Relaxed structures: WSi2

A uniaxial stress strained WSi2 along [001]. Positive strain is tensile. The atoms and the rest of the lattice relaxed, so that the only stress is the imposed one.

WSi2 (I4/mmm), -1.2% uniaxial strain along [001], relaxed in PBE (Quantum ESPRESSO):
{"group": "I4/mmm", "cell": {"a": 3.234, "c": 7.769}, "sites": [["Si", "4e", 0, 0, 0.3343], ["W", "2a", 0, 0, 0]]}

WSi2 (I4/mmm), -2.4% uniaxial strain along [001], relaxed in PBE (Quantum ESPRESSO):
{"group": "I4/mmm", "cell": {"a": 3.241, "c": 7.675}, "sites": [["Si", "4e", 0, 0, 0.3342], ["W", "2a", 0, 0, 0]]}

WSi2 (I4/mmm), -3.6% uniaxial strain along [001], relaxed in PBE (Quantum ESPRESSO):
{"group": "I4/mmm", "cell": {"a": 3.249, "c": 7.581}, "sites": [["Si", "4e", 0, 0, 0.3342], ["W", "2a", 0, 0, 0]]}

WSi2 (I4/mmm), -3.6% uniaxial strain along [001], other dimensions held, relaxed in PBE (Quantum ESPRESSO):
{"group": "I4/mmm", "cell": {"a": 3.228, "c": 7.581}, "sites": [["Si", "4e", 0, 0, 0.3341], ["W", "2a", 0, 0, 0]]}
